Relaxed structures: Cu2GeSe3

In Cu2GeSe3, one Se atom in 18 (next to 3 Cu and 1 Ge) was replaced by S, Cl or I. All runs used one cell of 36 atoms, in which the atoms and the lattice relaxed.

Cu2GeSe3 (Cmc21), relaxed in r2SCAN+D3(BJ):
{"group": "Cmc2_1", "cell": {"a": 11.653, "b": 6.746, "c": 6.461}, "sites": [["Cu", "8b", 0.1655, 0.1647, 0], ["Ge", "4a", 0, 0.3266, 0.5227], ["Se", "4a", 0, 0.3277, 0.1375], ["Se", "8b", 0.169, 0.1669, 0.6314]]}

S substituting for Se (next to 3 Cu and 1 Ge) in Cu2GeSe3 (Cmc21), 1 in 18, relaxed in r2SCAN:
36
Lattice="-5.8438 3.3845 -6.4862 5.8403 3.391 -6.4796 -0.0074 -6.7682 -6.4791" pbc="T T T"
Ge 0.029 2.198 -16.366
Cu 1.929 -0.971 -16.254
Cu -1.939 -1.134 -16.187
Se 0.006 2.215 -13.865
Se -2 -1.147 -13.791
Se 1.961 -1.122 -13.839
Ge -0.007 -2.206 -13.111
Ge -0.008 4.56 -13.113
Cu 3.9 -2.255 -12.975
Cu -1.935 1.112 -12.969
Cu 1.94 1.115 -12.962
Cu -3.92 -2.268 -12.817
Se 3.892 -2.272 -10.578
Se -0.028 -2.21 -10.61
Se -1.975 1.125 -10.574
Se 1.984 1.124 -10.573
Se 0.014 4.552 -10.615
S -3.928 -2.22 -10.55
Ge -0.004 -4.552 -9.866
Ge 0.007 2.203 -9.87
Cu -2.058 -1.17 -9.776
Cu 1.94 -1.133 -9.738
Cu -3.901 2.28 -9.708
Cu 3.919 2.284 -9.735
Se 0.014 -4.549 -7.36
Se -1.979 -1.13 -7.357
Se -0.007 2.22 -7.372
Se 1.975 -1.129 -7.341
Se -3.881 2.28 -7.311
Se 3.867 2.26 -7.339
Ge -0.002 -2.206 -6.64
Cu -1.947 1.11 -6.483
Cu 1.933 1.117 -6.49
Se 0.018 -2.229 -4.138
Se 1.974 1.133 -4.096
Se -1.986 1.153 -4.085

S substituting for Se (next to 3 Cu and 1 Ge) in Cu2GeSe3 (Cmc21), 1 in 18, relaxed in PBEsol:
36
Lattice="-5.8086 3.3614 -6.4434 5.8047 3.3682 -6.4363 -0.0078 -6.7197 -6.4347" pbc="T T T"
Ge 0.027 2.181 -16.255
Cu -1.931 -1.129 -16.078
Cu 1.921 -0.963 -16.147
Se 1.971 -1.095 -13.757
Se 0.004 2.174 -13.755
Se -2.013 -1.126 -13.706
Ge -0.006 -2.184 -13.022
Ge -0.011 4.532 -13.024
Cu 3.872 -2.233 -12.888
Cu -1.928 1.106 -12.882
Cu 1.932 1.112 -12.873
Cu -3.896 -2.248 -12.731
Se 3.844 -2.272 -10.515
S -3.882 -2.219 -10.488
Se -0.031 -2.166 -10.521
Se -1.984 1.103 -10.51
Se 1.997 1.1 -10.509
Se 0.017 4.547 -10.526
Ge -0.004 -4.522 -9.799
Ge 0.01 2.186 -9.803
Cu -2.05 -1.164 -9.713
Cu 1.93 -1.129 -9.672
Cu 3.893 2.268 -9.67
Cu -3.873 2.264 -9.643
Se 0.015 -4.539 -7.292
Se -1.991 -1.105 -7.319
Se 1.986 -1.106 -7.299
Se -0.01 2.181 -7.305
Se -3.839 2.281 -7.269
Se 3.821 2.263 -7.299
Ge -0.004 -2.184 -6.595
Cu -1.942 1.106 -6.44
Cu 1.924 1.114 -6.449
Se 0.019 -2.186 -4.092
Se -1.996 1.131 -4.066
Se 1.984 1.109 -4.079

Cl substituting for Se (next to 3 Cu and 1 Ge) in Cu2GeSe3 (Cmc21), 1 in 18, relaxed in r2SCAN:
36
Lattice="-5.8748 3.3807 -6.4352 5.9412 3.3058 -6.5339 0.0984 -6.8056 -6.5467" pbc="T T T"
Ge 0.27 1.943 -16.377
Cu 2.193 -1.33 -16.298
Cu -1.824 -1.099 -16.3
Se -1.843 -1.122 -13.903
Se 2.105 -1.138 -13.925
Se -0.04 2.22 -13.775
Cu -3.765 -2.343 -13.188
Ge 0.129 -2.242 -13.188
Ge 0.025 4.497 -13.076
Cu 4.017 -2.335 -13.037
Cu 1.961 1.11 -13.03
Cu -1.946 1.065 -12.904
Cl -3.244 -2.605 -10.897
Se 0.203 -2.303 -10.679
Se 3.942 -2.239 -10.665
Se 2.023 1.078 -10.62
Se 0.04 4.556 -10.58
Se -1.976 1.064 -10.525
Ge 0.145 -4.644 -9.907
Ge 0.034 2.171 -9.878
Cu -1.701 -1.193 -9.76
Cu 3.989 2.131 -9.752
Cu 2.053 -1.135 -9.708
Cu -3.951 2.202 -9.726
Se 0.09 -4.603 -7.373
Se -1.975 -1.178 -7.396
Se 0.01 2.204 -7.371
Se 3.923 2.219 -7.362
Se 2 -1.163 -7.335
Se -3.908 2.187 -7.335
Ge 0.003 -2.238 -6.593
Cu -1.939 1.059 -6.491
Cu 1.97 1.096 -6.49
Se -0.025 -2.267 -4.152
Se -1.911 1.04 -4.097
Se 2.029 1.087 -4.098

Cl substituting for Se (next to 3 Cu and 1 Ge) in Cu2GeSe3 (Cmc21), 1 in 18, relaxed in PBEsol:
36
Lattice="-5.8291 3.3483 -6.3962 5.8981 3.2775 -6.4955 0.0962 -6.7493 -6.5105" pbc="T T T"
Ge 0.31 1.899 -16.278
Cu 2.173 -1.304 -16.208
Cu -1.812 -1.101 -16.208
Se 2.113 -1.11 -13.854
Se -1.856 -1.097 -13.835
Se -0.036 2.179 -13.693
Cu -3.73 -2.326 -13.098
Ge 0.126 -2.218 -13.111
Cu 3.98 -2.315 -12.969
Cu 1.949 1.1 -12.953
Ge 0.026 4.467 -12.993
Cu -1.929 1.054 -12.824
Cl -3.224 -2.584 -10.834
Se 0.198 -2.265 -10.599
Se 3.914 -2.23 -10.617
Se 2.038 1.04 -10.573
Se -1.986 1.037 -10.471
Se 0.04 4.538 -10.5
Ge 0.141 -4.613 -9.843
Ge 0.039 2.139 -9.821
Cu -1.704 -1.192 -9.701
Cu 2.048 -1.141 -9.652
Cu 3.96 2.107 -9.698
Cu -3.919 2.182 -9.669
Se -1.984 -1.153 -7.359
Se 0.086 -4.591 -7.31
Se 2.008 -1.142 -7.3
Se -3.854 2.18 -7.303
Se 0.009 2.161 -7.311
Se 3.869 2.215 -7.334
Ge 0.002 -2.22 -6.549
Cu -1.923 1.053 -6.454
Cu 1.954 1.089 -6.456
Se -0.022 -2.249 -4.101
Se -1.925 1.02 -4.083
Se 2.036 1.064 -4.089

I substituting for Se (next to 3 Cu and 1 Ge) in Cu2GeSe3 (Cmc21), 1 in 18, relaxed in r2SCAN:
36
Lattice="-5.8956 3.4618 -6.6127 5.8892 3.4639 -6.6059 -0.0049 -6.7712 -6.5287" pbc="T T T"
Cu -1.989 -0.987 -16.427
Ge -0.368 2.575 -16.434
Cu 1.956 -1.211 -16.346
Se -1.975 -0.984 -14.022
Se 1.988 -1.03 -13.984
Se 0.014 2.3 -13.793
Cu -3.932 -2.207 -13.453
Ge -0.011 -2.124 -13.302
Ge 0.002 4.653 -13.279
Cu 3.944 -2.225 -13.211
Cu 2.013 1.218 -13.085
Cu -2.008 1.262 -13.093
Se 3.831 -2.282 -10.82
I -3.986 -2.181 -10.754
Se 0 -2.166 -10.788
Se -0.029 4.656 -10.761
Se -2.012 1.241 -10.689
Se 2.021 1.201 -10.686
Ge -0.006 -4.517 -10.006
Ge 0.009 2.297 -10.028
Cu 1.979 -1.082 -9.907
Cu -3.969 2.407 -9.895
Cu 3.991 2.364 -9.91
Cu -1.801 -0.965 -9.815
Se -0.027 -4.495 -7.506
Se -2.001 -1.069 -7.457
Se 2.017 -1.072 -7.499
Se -3.917 2.257 -7.492
Se 0.013 2.292 -7.506
Se 3.943 2.279 -7.494
Ge 0.013 -2.101 -6.773
Cu -1.937 1.193 -6.597
Cu 1.977 1.181 -6.61
Se 0.031 -2.101 -4.346
Se -1.974 1.156 -4.192
Se 1.985 1.175 -4.195

I substituting for Se (next to 3 Cu and 1 Ge) in Cu2GeSe3 (Cmc21), 1 in 18, relaxed in PBEsol:
36
Lattice="-5.8553 3.4288 -6.5503 5.8536 3.4297 -6.5484 -0.0015 -6.7305 -6.4826" pbc="T T T"
Cu -1.97 -1.015 -16.285
Ge -0.361 2.535 -16.286
Cu 1.946 -1.201 -16.226
Se -1.98 -0.976 -13.909
Se 2.006 -1.024 -13.882
Se 0.017 2.253 -13.689
Cu -3.896 -2.202 -13.303
Ge -0.003 -2.124 -13.195
Ge 0.005 4.622 -13.167
Cu 3.92 -2.22 -13.101
Cu -1.991 1.238 -12.989
Cu 2.009 1.191 -12.993
Se 3.795 -2.299 -10.736
I -3.948 -2.182 -10.661
Se 0.005 -2.144 -10.679
Se -0.027 4.625 -10.656
Se -2.018 1.202 -10.613
Se 2.038 1.157 -10.618
Ge -0.002 -4.504 -9.924
Ge 0.017 2.253 -9.948
Cu 1.973 -1.092 -9.825
Cu 3.965 2.326 -9.828
Cu -3.924 2.383 -9.799
Cu -1.805 -0.982 -9.736
Se -0.022 -4.505 -7.425
Se -2.003 -1.054 -7.396
Se 2.025 -1.059 -7.443
Se 0.018 2.237 -7.429
Se -3.858 2.253 -7.426
Se 3.89 2.274 -7.441
Ge 0.016 -2.104 -6.717
Cu 1.967 1.164 -6.558
Cu -1.917 1.177 -6.535
Se 0.044 -2.07 -4.275
Se -1.984 1.126 -4.159
Se 1.996 1.148 -4.171

I substituting for Se (next to 3 Cu and 1 Ge) in Cu2GeSe3 (Cmc21), 1 in 18, relaxed in r2SCAN+D3(BJ):
36
Lattice="-5.8578 3.4461 -6.5796 5.8521 3.4513 -6.5718 -0.0073 -6.714 -6.48" pbc="T T T"
Cu 1.937 -1.156 -16.252
Cu -1.975 -0.957 -16.318
Ge -0.39 2.612 -16.321
Se -1.972 -0.963 -13.931
Se 1.982 -1.01 -13.9
Se 0.021 2.281 -13.708
Cu -3.919 -2.175 -13.345
Ge -0.012 -2.092 -13.222
Ge 0.003 4.628 -13.207
Cu 3.931 -2.191 -13.129
Cu 2.016 1.219 -13.003
Cu -1.999 1.269 -13.013
Se 3.814 -2.254 -10.754
I -3.987 -2.138 -10.676
Se -0.007 -2.132 -10.726
Se -0.029 4.641 -10.706
Se 2.018 1.207 -10.621
Se -2.008 1.251 -10.626
Ge 0.011 2.294 -9.977
Ge -0.007 -4.469 -9.945
Cu 1.964 -1.064 -9.856
Cu 3.978 2.369 -9.857
Cu -1.808 -0.947 -9.766
Cu -3.951 2.416 -9.831
Se -0.027 -4.451 -7.461
Se 2.013 -1.052 -7.465
Se 0.015 2.282 -7.47
Se 3.921 2.271 -7.458
Se -1.995 -1.051 -7.419
Se -3.892 2.248 -7.448
Ge 0.016 -2.07 -6.744
Cu -1.921 1.195 -6.561
Cu 1.965 1.185 -6.575
Se 0.04 -2.074 -4.333
Se -1.968 1.158 -4.173
Se 1.979 1.176 -4.177
